Relaxed structures: Ti3TaNb3C7

The amount of Cl in Ti3TaNb3C7 was varied, by putting it in place of one C atom (site 5 of 7) in cells of 56 and 14 atoms. In each cell the atoms and the lattice relaxed.

Ti3TaNb3C7 (R3m), relaxed in PBEsol (our DFT code):
{"group": "R3m", "cell": {"a": 3.105, "c": 53.066}, "sites": [["C", "3a", 0, 0, 0.0718], ["C", "3a", 0, 0, 0.2124], ["C", "3a", 0, 0, 0.3587], ["C", "3a", 0, 0, 0.4995], ["C", "3a", 0, 0, 0.6433], ["C", "3a", 0, 0, 0.7865], ["C", "3a", 0, 0, 0.9277], ["Nb", "3a", 0, 0, 0.001], ["Nb", "3a", 0, 0, 0.2856], ["Nb", "3a", 0, 0, 0.57], ["Ta", "3a", 0, 0, 0.4292], ["Ti", "3a", 0, 0, 0.1434], ["Ti", "3a", 0, 0, 0.715], ["Ti", "3a", 0, 0, 0.8559]]}

Ti3TaNb3C7 (R3m), relaxed in LDA (VASP):
{"group": "R3m", "cell": {"a": 3.098, "c": 52.915}, "sites": [["C", "3a", 0, 0, 0.0724], ["C", "3a", 0, 0, 0.2134], ["C", "3a", 0, 0, 0.3566], ["C", "3a", 0, 0, 0.5007], ["C", "3a", 0, 0, 0.6408], ["C", "3a", 0, 0, 0.7881], ["C", "3a", 0, 0, 0.928], ["Nb", "3a", 0, 0, 0.4303], ["Nb", "3a", 0, 0, 0.7144], ["Nb", "3a", 0, 0, 0.9987], ["Ta", "3a", 0, 0, 0.5707], ["Ti", "3a", 0, 0, 0.1444], ["Ti", "3a", 0, 0, 0.2848], ["Ti", "3a", 0, 0, 0.8566]]}

Ti3TaNb3C7 (R3m), relaxed in r2SCAN+SOC (our DFT code):
{"group": "R3m", "cell": {"a": 3.126, "c": 53.477}, "sites": [["C", "3a", 0, 0, 0.0722], ["C", "3a", 0, 0, 0.2137], ["C", "3a", 0, 0, 0.3567], ["C", "3a", 0, 0, 0.5005], ["C", "3a", 0, 0, 0.6413], ["C", "3a", 0, 0, 0.7874], ["C", "3a", 0, 0, 0.9281], ["Nb", "3a", 0, 0, 0.4299], ["Nb", "3a", 0, 0, 0.7144], ["Nb", "3a", 0, 0, 0.999], ["Ta", "3a", 0, 0, 0.5709], ["Ti", "3a", 0, 0, 0.1442], ["Ti", "3a", 0, 0, 0.285], ["Ti", "3a", 0, 0, 0.8566]]}

Ti3TaNb3C7 (R3m), relaxed in HSE06 (our DFT code):
{"group": "R3m", "cell": {"a": 3.109, "c": 53.164}, "sites": [["C", "3a", 0, 0, 0.0717], ["C", "3a", 0, 0, 0.2126], ["C", "3a", 0, 0, 0.3586], ["C", "3a", 0, 0, 0.4996], ["C", "3a", 0, 0, 0.6432], ["C", "3a", 0, 0, 0.7865], ["C", "3a", 0, 0, 0.9278], ["Nb", "3a", 0, 0, 0.0009], ["Nb", "3a", 0, 0, 0.2856], ["Nb", "3a", 0, 0, 0.5702], ["Ta", "3a", 0, 0, 0.4291], ["Ti", "3a", 0, 0, 0.1435], ["Ti", "3a", 0, 0, 0.7148], ["Ti", "3a", 0, 0, 0.856]]}

Cl substituting for C (site 5 of 7) in Ti3TaNb3C7 (R3m), 3.57% Cl, relaxed in r2SCAN (our DFT code):
{"group": "R3m", "cell": {"a": 6.284, "c": 53.866}, "sites": [["C", "3a", 0, 0, 0.0683], ["C", "3a", 0, 0, 0.2144], ["C", "3a", 0, 0, 0.3563], ["C", "3a", 0, 0, 0.5021], ["C", "3a", 0, 0, 0.6411], ["C", "3a", 0, 0, 0.9283], ["C", "9b", 0.0001, 0.5001, 0.9282], ["C", "9b", 0.0018, 0.5009, 0.356], ["C", "9b", 0.0019, 0.501, 0.501], ["C", "9b", 0.1667, 0.3334, 0.9744], ["C", "9b", 0.1667, 0.3335, 0.5478], ["C", "9b", 0.1669, 0.3338, 0.4051], ["C", "9b", 0.1676, 0.3352, 0.1212], ["Cl", "3a", 0, 0, 0.7873], ["Nb", "3a", 0, 0, 0.4306], ["Nb", "3a", 0, 0, 0.7137], ["Nb", "3a", 0, 0, 0.9986], ["Nb", "9b", 0.0021, 0.5011, 0.7138], ["Nb", "9b", 0.1672, 0.3345, 0.3314], ["Nb", "9b", 0.1856, 0.3712, 0.7604], ["Ta", "3a", 0, 0, 0.5713], ["Ta", "9b", 0.0003, 0.5001, 0.5711], ["Ti", "3a", 0, 0, 0.1442], ["Ti", "3a", 0, 0, 0.285], ["Ti", "3a", 0, 0, 0.857], ["Ti", "9b", 0.0046, 0.5023, 0.858], ["Ti", "9b", 0.0251, 0.5126, 0.1471], ["Ti", "9b", 0.1669, 0.3339, 0.6184]]}

Cl substituting for C (site 5 of 7) in Ti3TaNb3C7 (R3m), 3.57% Cl, relaxed in PBEsol (our DFT code):
{"group": "R3m", "cell": {"a": 6.24, "c": 53.424}, "sites": [["C", "3a", 0, 0, 0.0688], ["C", "3a", 0, 0, 0.2142], ["C", "3a", 0, 0, 0.3563], ["C", "3a", 0, 0, 0.5023], ["C", "3a", 0, 0, 0.641], ["C", "3a", 0, 0, 0.9284], ["C", "9b", 0.0002, 0.5001, 0.9283], ["C", "9b", 0.0016, 0.5008, 0.5009], ["C", "9b", 0.0017, 0.5009, 0.3561], ["C", "9b", 0.1667, 0.3333, 0.9744], ["C", "9b", 0.1668, 0.3336, 0.5475], ["C", "9b", 0.1669, 0.3338, 0.4052], ["C", "9b", 0.1673, 0.3346, 0.1212], ["Cl", "3a", 0, 0, 0.7876], ["Nb", "3a", 0, 0, 0.4305], ["Nb", "3a", 0, 0, 0.7138], ["Nb", "3a", 0, 0, 0.9986], ["Nb", "9b", 0.0022, 0.5011, 0.7138], ["Nb", "9b", 0.1672, 0.3344, 0.3315], ["Nb", "9b", 0.184, 0.368, 0.7606], ["Ta", "3a", 0, 0, 0.5713], ["Ta", "9b", 0.0002, 0.5001, 0.571], ["Ti", "3a", 0, 0, 0.1442], ["Ti", "3a", 0, 0, 0.285], ["Ti", "3a", 0, 0, 0.857], ["Ti", "9b", 0.0041, 0.502, 0.8579], ["Ti", "9b", 0.025, 0.5125, 0.1469], ["Ti", "9b", 0.1669, 0.3337, 0.6184]]}

Cl substituting for C (site 5 of 7) in Ti3TaNb3C7 (R3m), 3.57% Cl, relaxed in r2SCAN+SOC (our DFT code):
{"group": "R3m", "cell": {"a": 6.284, "c": 53.866}, "sites": [["C", "3a", 0, 0, 0.0717], ["C", "3a", 0, 0, 0.3589], ["C", "3a", 0, 0, 0.4978], ["C", "3a", 0, 0, 0.6437], ["C", "3a", 0, 0, 0.7856], ["C", "3a", 0, 0, 0.9317], ["C", "9b", 0.0001, 0.5001, 0.3589], ["C", "9b", 0.0001, 0.5001, 0.7855], ["C", "9b", 0.0005, 0.5003, 0.9282], ["C", "9b", 0.0019, 0.5009, 0.2122], ["C", "9b", 0.1667, 0.3334, 0.4051], ["C", "9b", 0.1676, 0.3351, 0.9773], ["C", "9b", 0.1676, 0.3352, 0.8323], ["Cl", "3a", 0, 0, 0.2127], ["Nb", "3a", 0, 0, 0.0014], ["Nb", "3a", 0, 0, 0.2863], ["Nb", "3a", 0, 0, 0.5694], ["Nb", "9b", 0.0011, 0.5006, 0.0019], ["Nb", "9b", 0.0378, 0.5189, 0.5729], ["Nb", "9b", 0.1677, 0.3354, 0.6196], ["Ta", "3a", 0, 0, 0.4287], ["Ta", "9b", 0.1668, 0.3336, 0.7623], ["Ti", "3a", 0, 0, 0.143], ["Ti", "3a", 0, 0, 0.715], ["Ti", "3a", 0, 0, 0.8558], ["Ti", "9b", 0.0006, 0.5003, 0.7149], ["Ti", "9b", 0.169, 0.338, 0.4753], ["Ti", "9b", 0.1792, 0.3585, 0.1862]]}

Cl substituting for C (site 5 of 7) in Ti3TaNb3C7 (R3m), 14.3% Cl, relaxed in r2SCAN (our DFT code):
14
Lattice="1.5698 2.719 0 -1.5698 2.719 0 0 -1.8127 19.3013" pbc="T T T"
C 0 1.813 1.02
Nb 0 3.625 2.337
C 0 0 3.676
Nb 0 1.813 4.784
Cl 0 3.625 7.245
Ti 0 0 9.132
C 0 1.813 10.13
Ti 0 3.625 11.44
C 0 0 12.677
Ta 0 1.813 13.923
C 0 3.625 15.216
Ti 0 0 16.477
C 0 1.813 17.714
Nb 0 3.625 18.987

Cl substituting for C (site 5 of 7) in Ti3TaNb3C7 (R3m), 14.3% Cl, relaxed in PBEsol (our DFT code):
14
Lattice="1.5581 2.6988 0 -1.5581 2.6988 0 0 -1.7992 19.0752" pbc="T T T"
C 0 1.799 1.029
Nb 0 3.598 2.337
C 0 0 3.662
Nb 0 1.799 4.771
Cl 0 3.598 7.1
Ti 0 0 8.994
C 0 1.799 9.997
Ti 0 3.598 11.288
C 0 0 12.507
Ta 0 1.799 13.752
C 0 3.598 15.046
Ti 0 0 16.288
C 0 1.799 17.512
Nb 0 3.598 18.782

Cl substituting for C (site 5 of 7) in Ti3TaNb3C7 (R3m), 14.3% Cl, relaxed in LDA (VASP):
14
Lattice="1.5538 2.6912 0 -1.5538 2.6912 0 0 -1.7942 19.0007" pbc="T T T"
C 0 1.794 1.025
Nb 0 3.588 2.337
C 0 0 3.667
Nb 0 1.794 4.783
Cl 0 3.588 7.096
Ti 0 0 8.962
C 0 1.794 9.96
Ti 0 3.588 11.238
C 0 0 12.448
Ta 0 1.794 13.686
C 0 3.588 14.976
Ti 0 0 16.209
C 0 1.794 17.419
Nb 0 3.588 18.699

Cl substituting for C (site 5 of 7) in Ti3TaNb3C7 (R3m), 14.3% Cl, relaxed in r2SCAN+SOC (our DFT code):
14
Lattice="1.5698 2.719 0 -1.5698 2.719 0 0 -1.8127 19.3023" pbc="T T T"
C 0 1.813 1.019
Nb 0 3.625 2.336
C 0 0 3.676
Nb 0 1.813 4.782
Cl 0 3.625 7.247
Ti 0 0 9.134
C 0 1.813 10.132
Ti 0 3.625 11.443
C 0 0 12.679
Ta 0 1.813 13.924
C 0 3.625 15.217
Ti 0 0 16.477
C 0 1.813 17.714
Nb 0 3.625 18.988

Cl substituting for C (site 5 of 7) in Ti3TaNb3C7 (R3m), 14.3% Cl, relaxed in HSE06 (our DFT code):
14
Lattice="1.56 2.7021 0 -1.56 2.7021 0 0 -1.8014 19.4403" pbc="T T T"
C 0 1.801 0.969
Nb 0 3.603 2.283
C 0 0 3.616
Nb 0 1.801 4.721
Cl 0 3.603 7.45
Ti 0 0 9.265
C 0 1.801 10.272
Ti 0 3.603 11.566
C 0 0 12.796
Ta 0 1.801 14.041
C 0 3.603 15.337
Ti 0 0 16.589
C 0 1.801 17.814
Nb 0 3.603 19.083
